Relaxed structures: Li2SO4

One point defect at a time was put into Li2SO4: Li vacancy (4-fold site); S vacancy; Li-on-S antisite. The perfect cell has 42 atoms. Its lattice was held, and the atoms relaxed.

Li2SO4 (Cmcm), relaxed in r2SCAN:
{"group": "Cmcm", "cell": {"a": 5.485, "b": 8.122, "c": 6.1}, "sites": [["Li", "4a", 0, 0, 0], ["Li", "4c", 0, 0.3272, 0.75], ["O", "8f", 0, 0.2484, 0.0535], ["O", "8g", 0.218, 0.4631, 0.25], ["S", "4c", 0, 0.3533, 0.25]]}

A neutral Li vacancy (4-fold site) in Li2SO4 (Cmcm), 42-atom cell, spin-polarized, relaxed in r2SCAN:
{"group": "C2", "cell": {"a": 13.376, "b": 8.122, "c": 8.203, "beta": 113.83}, "sites": [["Li", "2a", 0, 0.9109, 0], ["Li", "4c", 0.0794, 0.0756, 0.4206], ["Li", "4c", 0.0797, 0.5858, 0.9056], ["Li", "4c", 0.1661, 0.2577, 0.8353], ["Li", "4c", 0.1665, 0.4104, 0.3332], ["Li", "4c", 0.2443, 0.5841, 0.7415], ["O", "4c", 0.0653, 0.3351, 0.9346], ["O", "4c", 0.0659, 0.3306, 0.4344], ["O", "4c", 0.0729, 0.1204, 0.1451], ["O", "4c", 0.0744, 0.538, 0.6491], ["O", "4c", 0.093, 0.6214, 0.1873], ["O", "4c", 0.0951, 0.0523, 0.6903], ["O", "4c", 0.1002, 0.8343, 0.8974], ["O", "4c", 0.1034, 0.8393, 0.3964], ["O", "4c", 0.2314, 0.8338, 0.7659], ["O", "4c", 0.2343, 0.8303, 0.2655], ["O", "4c", 0.238, 0.6198, 0.4779], ["O", "4c", 0.24, 0.0453, 0.9797], ["S", "2a", 0, 0.2295, 0], ["S", "2b", 0, 0.4373, 0.5], ["S", "4c", 0.166, 0.9386, 0.8318], ["S", "4c", 0.1664, 0.7311, 0.3326]]}

A neutral Li vacancy (4-fold site) in Li2SO4 (Cmcm), 42-atom cell, spin-polarized, relaxed in PBEsol:
{"group": "C2", "cell": {"a": 13.388, "b": 8.157, "c": 8.209, "beta": 113.88}, "sites": [["Li", "2a", 0, 0.912, 0], ["Li", "4c", 0.0792, 0.5861, 0.9049], ["Li", "4c", 0.0798, 0.0758, 0.4206], ["Li", "4c", 0.1657, 0.2568, 0.8346], ["Li", "4c", 0.1663, 0.4119, 0.3334], ["Li", "4c", 0.2432, 0.5838, 0.7396], ["O", "4c", 0.0657, 0.3357, 0.9347], ["O", "4c", 0.0662, 0.3293, 0.4341], ["O", "4c", 0.0731, 0.1205, 0.1459], ["O", "4c", 0.0747, 0.5371, 0.6498], ["O", "4c", 0.0928, 0.6214, 0.1862], ["O", "4c", 0.0949, 0.0521, 0.6897], ["O", "4c", 0.1, 0.834, 0.8977], ["O", "4c", 0.1032, 0.8399, 0.3961], ["O", "4c", 0.2318, 0.8333, 0.7659], ["O", "4c", 0.2347, 0.8307, 0.2648], ["O", "4c", 0.2383, 0.6198, 0.4782], ["O", "4c", 0.2404, 0.0454, 0.9804], ["S", "2a", 0, 0.2298, 0], ["S", "2b", 0, 0.436, 0.5], ["S", "4c", 0.1662, 0.9384, 0.832], ["S", "4c", 0.1664, 0.7316, 0.3322]]}

A neutral S vacancy in Li2SO4 (Cmcm), 42-atom cell, relaxed in r2SCAN:
{"group": "C2", "cell": {"a": 13.376, "b": 8.122, "c": 8.203, "beta": 113.83}, "sites": [["Li", "2a", 0, 0.9121, 0], ["Li", "2b", 0, 0.7083, 0.5], ["Li", "4c", 0.0831, 0.0465, 0.4223], ["Li", "4c", 0.0899, 0.5781, 0.916], ["Li", "4c", 0.1445, 0.2761, 0.7856], ["Li", "4c", 0.1739, 0.4068, 0.3448], ["Li", "4c", 0.2466, 0.0868, 0.2379], ["O", "4c", 0.0603, 0.3349, 0.9239], ["O", "4c", 0.0615, 0.4051, 0.5479], ["O", "4c", 0.0748, 0.1218, 0.1443], ["O", "4c", 0.0883, 0.0462, 0.6805], ["O", "4c", 0.0911, 0.5423, 0.6634], ["O", "4c", 0.0983, 0.8332, 0.895], ["O", "4c", 0.0999, 0.8159, 0.4044], ["O", "4c", 0.1006, 0.605, 0.1971], ["O", "4c", 0.2288, 0.8348, 0.27], ["O", "4c", 0.231, 0.8375, 0.7668], ["O", "4c", 0.2333, 0.0533, 0.9724], ["O", "4c", 0.2497, 0.6205, 0.4856], ["S", "2a", 0, 0.231, 0], ["S", "4c", 0.1637, 0.9401, 0.8307], ["S", "4c", 0.1691, 0.7212, 0.3377]]}

A neutral S vacancy in Li2SO4 (Cmcm), 42-atom cell, relaxed in PBEsol:
{"group": "C2", "cell": {"a": 13.388, "b": 8.157, "c": 8.209, "beta": 113.88}, "sites": [["Li", "2a", 0, 0.9132, 0], ["Li", "2b", 0, 0.7099, 0.5], ["Li", "4c", 0.0831, 0.0464, 0.4217], ["Li", "4c", 0.0901, 0.5775, 0.9154], ["Li", "4c", 0.1445, 0.2722, 0.7857], ["Li", "4c", 0.1744, 0.4083, 0.3475], ["Li", "4c", 0.2458, 0.0879, 0.237], ["O", "4c", 0.0606, 0.3353, 0.9236], ["O", "4c", 0.0644, 0.4059, 0.5533], ["O", "4c", 0.0751, 0.1218, 0.1449], ["O", "4c", 0.0877, 0.0452, 0.679], ["O", "4c", 0.0913, 0.5429, 0.6629], ["O", "4c", 0.0982, 0.8323, 0.895], ["O", "4c", 0.0996, 0.8164, 0.4045], ["O", "4c", 0.1004, 0.6043, 0.1971], ["O", "4c", 0.2286, 0.8352, 0.2686], ["O", "4c", 0.2316, 0.8372, 0.7664], ["O", "4c", 0.2331, 0.0538, 0.9721], ["O", "4c", 0.2495, 0.1211, 0.5136], ["S", "2a", 0, 0.2314, 0], ["S", "4c", 0.1636, 0.9395, 0.8302], ["S", "4c", 0.1691, 0.7214, 0.3375]]}

A neutral Li-on-S antisite in Li2SO4 (Cmcm), 42-atom cell, spin-polarized, relaxed in r2SCAN:
42
Lattice="2.7426 -4.0608 6.1 2.7426 4.0608 6.1 -5.4852 0 6.1" pbc="T T T"
Li 0.023 0.036 3.015
Li 1.018 2.287 4.512
O -1.586 0.329 4.573
O 1.502 0.439 4.56
O -0.059 -2.086 5.77
O 2.551 1.911 5.875
Li 0.079 0.057 6.137
Li 2.629 -3.98 6.173
O 2.653 -2.012 6.374
O -0.082 1.971 6.586
S -2.838 -1.239 7.539
O -1.628 -0.377 7.544
O -4.035 -0.349 7.541
S 2.669 -1.212 7.609
O 1.452 -0.337 7.648
Li -2.793 1.271 7.561
Li 2.658 1.315 7.641
Li -0.058 -2.644 7.656
S -0.082 2.877 7.729
O 1.113 3.772 7.693
O -2.855 -2.089 8.735
O 2.683 -2.081 8.786
O -0.098 2.102 8.997
Li 0.06 -0.051 9.144
O -2.888 1.9 9.308
O -0.125 -2.035 9.489
O 2.697 1.977 9.498
Li -2.864 -1.186 10.618
O -1.868 0.482 10.638
O -1.261 -3.81 10.686
S -0.076 -2.894 10.681
O 3.906 0.221 10.685
O 1.464 0.282 10.679
S 2.705 1.088 10.683
Li -1.64 2.344 10.652
Li 0.798 2.549 10.718
O -0.101 -2.048 11.882
Li 0.054 -0.086 12.244
O -0.11 1.991 12.41
O -1.634 -0.303 13.721
O 1.465 -0.286 13.78
Li -0.125 0.038 15.13

A neutral Li-on-S antisite in Li2SO4 (Cmcm), 42-atom cell, spin-polarized, relaxed in PBEsol:
42
Lattice="2.7429 -4.0787 6.1064 2.7429 4.0787 6.1064 -5.4857 0 6.1064" pbc="T T T"
Li 0.003 0.034 3.011
Li 1.043 2.315 4.514
O -1.566 0.335 4.582
O 1.528 0.462 4.559
O -0.06 -2.083 5.775
O 2.548 1.931 5.871
Li 0.05 0.058 6.149
Li 2.629 -4.015 6.182
O 2.654 -2.027 6.367
O -0.081 1.971 6.603
S -2.84 -1.252 7.552
S 2.668 -1.223 7.609
O -4.043 -0.358 7.556
O -1.625 -0.381 7.555
O 1.445 -0.343 7.648
Li -2.796 1.27 7.579
Li 2.655 1.319 7.627
Li -0.061 -2.663 7.664
S -0.083 2.886 7.748
O 1.117 3.788 7.709
O -2.851 -2.105 8.757
O 2.682 -2.097 8.791
O -0.1 2.11 9.024
Li 0.079 -0.051 9.158
O -2.915 1.911 9.315
O -0.12 -2.041 9.499
O 2.699 1.991 9.496
Li -2.845 -1.196 10.627
O -1.88 0.498 10.648
Li -1.655 2.365 10.644
O -1.252 -3.832 10.703
S -0.068 -2.906 10.697
O 3.912 0.228 10.695
O 1.458 0.289 10.689
S 2.705 1.101 10.689
Li 0.792 2.57 10.746
O -0.094 -2.054 11.903
Li 0.064 -0.09 12.259
O -0.11 1.987 12.427
O -1.632 -0.305 13.727
O 1.46 -0.287 13.8
Li -0.139 0.024 15.135
